Relaxed structures: ScNbAs2

In ScNbAs2 at 7.5 GPa, every Nb atom was replaced by Mo or W. Each began in the structure of ScNbAs2, and the atoms and the lattice relaxed at 7.5 GPa within its symmetry.

ScMoAs2 (P-6m2), at 7.5 GPa, relaxed in PBEsol (VASP):
{"group": "P-6m2", "cell": {"a": 3.606, "c": 12.135}, "sites": [["As", "1b", 0, 0, 0.5], ["As", "1c", "1/3", "2/3", 0], ["As", "2i", "2/3", "1/3", 0.2618], ["Mo", "2h", "1/3", "2/3", 0.3741], ["Sc", "2g", 0, 0, 0.1362]]}

ScWAs2 (P-6m2), at 7.5 GPa, relaxed in PBEsol (VASP):
{"group": "P-6m2", "cell": {"a": 3.612, "c": 12.143}, "sites": [["As", "1b", 0, 0, 0.5], ["As", "1c", "1/3", "2/3", 0], ["As", "2i", "2/3", "1/3", 0.2605], ["Sc", "2g", 0, 0, 0.136], ["W", "2h", "1/3", "2/3", 0.3739]]}
